Relaxed structures: WMoS2Se2

In WMoS2Se2, one S atom in 8 (next to 3 W) was replaced by N, As or Te. All runs used one cell of 24 atoms, in which the atoms and the lattice relaxed.

N substituting for S (next to 3 W) in WMoS2Se2 (P3m1), 1 in 8, relaxed in PBE+D3(BJ) (VASP):
{"group": "P3m1", "cell": {"a": 6.408, "c": 12.34}, "sites": [["Mo", "1a", 0, 0, 0.7441], ["Mo", "3d", 0, 0.5, 0.7454], ["N", "1a", 0, 0, 0.1607], ["S", "1b", "1/3", "2/3", 0.621], ["S", "3d", 0.3346, 0.1673, 0.6211], ["S", "3d", 0.5013, 0.0026, 0.1168], ["Se", "1a", 0, 0, 0.3916], ["Se", "1b", "1/3", "2/3", 0.8843], ["Se", "3d", 0.3317, 0.1658, 0.8841], ["Se", "3d", 0.5009, 0.0018, 0.3783], ["W", "1b", "1/3", "2/3", 0.2396], ["W", "3d", 0.3161, 0.158, 0.2405]]}

As substituting for S (next to 3 W) in WMoS2Se2 (P3m1), 1 in 8, relaxed in PBE+D3(BJ) (VASP):
{"group": "P3m1", "cell": {"a": 6.464, "c": 12.258}, "sites": [["As", "1a", 0, 0, 0.1059], ["Mo", "1a", 0, 0, 0.7467], ["Mo", "3d", 0.5001, 0.0001, 0.7471], ["S", "1b", "1/3", "2/3", 0.6231], ["S", "3d", 0.3336, 0.1668, 0.6228], ["S", "3d", 0.5002, 0.0004, 0.1203], ["Se", "1a", 0, 0, 0.3817], ["Se", "1b", "1/3", "2/3", 0.886], ["Se", "3d", 0.0021, 0.5011, 0.3845], ["Se", "3d", 0.3323, 0.1661, 0.886], ["W", "1b", "1/3", "2/3", 0.2435], ["W", "3d", 0.3357, 0.1679, 0.2437]]}

Te substituting for S (next to 3 W) in WMoS2Se2 (P3m1), 1 in 8, relaxed in PBE+D3(BJ) (VASP):
{"group": "P3m1", "cell": {"a": 6.466, "c": 12.641}, "sites": [["Mo", "1a", 0, 0, 0.7422], ["Mo", "3d", 0.0006, 0.5003, 0.7409], ["S", "1b", "1/3", "2/3", 0.6205], ["S", "3d", 0.0001, 0.5001, 0.1301], ["S", "3d", 0.3324, 0.1662, 0.6209], ["Se", "1a", 0, 0, 0.3838], ["Se", "1b", "1/3", "2/3", 0.8768], ["Se", "3d", 0.0016, 0.5008, 0.3885], ["Se", "3d", 0.3361, 0.1681, 0.8759], ["Te", "1a", 0, 0, 0.1002], ["W", "1b", "1/3", "2/3", 0.2516], ["W", "3d", 0.3394, 0.1697, 0.252]]}
